Orthorhombic Cr2AlF9 from first principles

The starting structure is that of AlF3 (Cmcm), with the Al on one of its sites replaced by Cr.

Method
VASP relaxed the atoms and the lattice in PBE+U, with PBE PAW potentials (F, Al, Cr_pv), a 520 eV cutoff, Gaussian smearing of 0.05 eV, U = 3.7 eV on Cr d and 4×4×3 k-points along the computed cell's own vectors. r2SCAN was run once at that geometry, with no U, from the same starting spins. Its potential for Cr has the 3p shell in the core. The spins are collinear and spin–orbit coupling is left out, so no moment has an orbital part. An atom's moment is the part within a sphere round it, so the atoms' moments needn't add up to the cell's. In a test, such moments on V to Ni lay typically 0.2 to 0.4 μB from measured ordered moments. In a test, a search of spin orders like the one below ended with antiparallel spins for three in four known antiferromagnets, and with parallel ones for seven in eight ferromagnets.

Computing times, on virtual CPUs of a shared server
Method | k-points | Work | Runs | Total CPU time
PBE+U (VASP) | 4×4×3 | 1 cell of 24 atoms, relaxed | 6 | 3.3 h
r2SCAN (VASP) | 4×4×3 | 1 cell of 24 atoms, fixed geometry | 1 | 69 min
A total includes any relaxation, mostly from another method's geometry, and further runs for band edges, spin states, other properties or references, whose cells and meshes can differ.

The PBE+U formation energy is against the pure elements, each relaxed by the same method but with no U on Cr. It includes the fitted corrections of Wang et al. (2021) that the Materials Project uses: −0.462 eV for each F and −1.999 eV for each Cr. In a test on known compounds, such values lay typically 0.05 eV per atom from measured enthalpies, and over 0.18 in one case of ten. It doesn't show whether the crystal is stable against other compounds.

Structure
The crystal is orthorhombic (Cmcm). Its 24-atom cell in POSCAR format:
Cr2AlF9
1.0
3.6729 -6.2342 0
3.6729 6.2342 0
0 0 7.4251
F Al Cr
18 2 4
Direct
0.4195 0.977 0.25
0.4769 0.5231 0.75
0.2226 0.4244 0.4709
0.5756 0.7774 0.4709
0.977 0.4195 0.75
0.023 0.5805 0.25
0.4244 0.2226 0.5291
0.5756 0.7774 0.0291
0.7774 0.5756 0.9709
0.7894 0.2106 0.0575
0.5805 0.023 0.75
0.7894 0.2106 0.4425
0.2106 0.7894 0.5575
0.7774 0.5756 0.5291
0.2106 0.7894 0.9425
0.4244 0.2226 0.9709
0.5231 0.4769 0.25
0.2226 0.4244 0.0291
0.5 0.5 0.5
0.5 0.5 0
0 0.5 0.5
0.5 0 0
0.5 0 0.5
0 0.5 0

Spin moments in μB, in the same order of atoms:
PBE+U: 0.00 0.00 0.00 0.00 0.00 0.00 0.00 0.00 0.00 0.00 0.00 0.00 0.00 0.00 0.00 0.00 0.00 0.00 0.00 0.00 2.89 2.89 −2.89 −2.89
r2SCAN: 0.00 0.00 0.01 −0.01 0.00 0.00 −0.01 0.01 −0.01 0.00 0.00 0.00 0.00 0.01 0.00 0.01 0.00 −0.01 0.00 0.00 2.84 2.84 −2.84 −2.84

Results
Net spin moment of the 24-atom cell: PBE+U gives 0.00 μB, r2SCAN gives 0.00 μB
Formation energy: PBE+U gives −3.319 eV/atom
Volume: PBE+U gives 14.17 Å³ per atom

In PBE+U the state given has antiparallel spins that cancel, and a gap at the computed k-points. Its spins started with sizes of 4 μB on Cr. The crystal was first relaxed from a start with parallel spins, and two other patterns of signs were then tried at that geometry. The lower lay 4 meV per atom of Cr below the first state, so it was relaxed in its turn and is the one given. The first had parallel spins, with a net moment of 12.00 μB for this cell. So small a difference leaves the true order open. The relaxation kept the symmetry of the atoms and their starting spins. Any distortions of under 0.02 Å were then averaged out.